Hg3Zn2S5 (Imm2)

Hg3Zn2S5 was derived from Hg3Zn2Te5 (Imm2; itself made from HgTe by substitution) by replacing Te by S.

How was it computed?
The DFT code relaxed the cell in r2SCAN, with the DFT code's soft PAW datasets, plane waves to 500 eV, Gaussian smearing of 0.02 eV. That geometry also served for the hybrid HSE06.

Computing times, on virtual CPUs of a shared AMD EPYC server
Method | k-points | One run
r2SCAN | 6×6×6 | 2.3 min on 1 CPU
HSE06 | 4×4×4 | 1.8 min on 2 CPUs
B3LYP | 4×4×4 | 1.9 min on 2 CPUs
One run is the wall time to compute the 10-atom cell from scratch, at fixed geometry with those k-points, plus any analysis of its bands, orbitals and charges, which differs between methods.

Spin-orbit coupling is left out of the properties listed below, though the crystal holds Hg. The formation energy's elemental references include the S8 molecule. For the thermal conductivity, force constants were fitted to randomly displaced supercells, with k-meshes of their own, for the phonons' Boltzmann equation with three-phonon, four-phonon and isotope scattering. The crystal is perfect, ordered and at its 0 K volume, and conduction and scattering by electrons are left out. With r2SCAN or PBEsol, half of about 90 measured crystals came within a fifth and nine in ten within a factor of 2, not counting the softest and most anharmonic, for which no value is given. Heat that tunnels between modes is added, by Wigner's formula. A random alloy can conduct several times less than an ordered one, and tens of times less if its masses differ widely. A learned potential lacks long-range dipole forces, and is typically 10 to 25% from DFT.

Where are the atoms?
The crystal is orthorhombic (Imm2). Its primitive cell in extended XYZ format, in Å:
10
Lattice="-3.9971 0 0 0 0 -5.7694 1.9986 -10.0551 -2.8847" pbc="T T T"
Zn 0 -8.104 -5.759
Zn -1.999 -1.951 -2.874
S -1.999 -8.06 -4.5
S -1.999 0 -4.166
S 0 -1.995 -1.615
S -1.999 -3.859 -4.21
S 0 -6.196 -7.095
Hg 0 0 -5.769
Hg 0 -4.006 -5.805
Hg -1.999 -6.05 -2.92

What is known of its stability?
At 0 K, r2SCAN finds no imaginary vibration at the zone centre.

What does the calculation predict?
Property | Method and value
Band gap (eV) | r2SCAN gives 0.64, HSE06 gives 1.26
Formation energy (eV/atom) | r2SCAN gives −0.523
Volume per atom (Å³) | r2SCAN gives 23.19
Mean lattice thermal conductivity at 300 K (W/(m K)) | r2SCAN gives 1.12

In r2SCAN the gap is direct; the valence edge is mainly S p; the conduction edge is mainly Hg s and S s. PBEsol in a DFT program disagrees on the mean lattice thermal conductivity at 300 K, giving 1.59 W/(m K). The machine-learned potential PET-MAD-S 1.6 disagrees on the mean lattice thermal conductivity at 300 K, giving 0.67 W/(m K).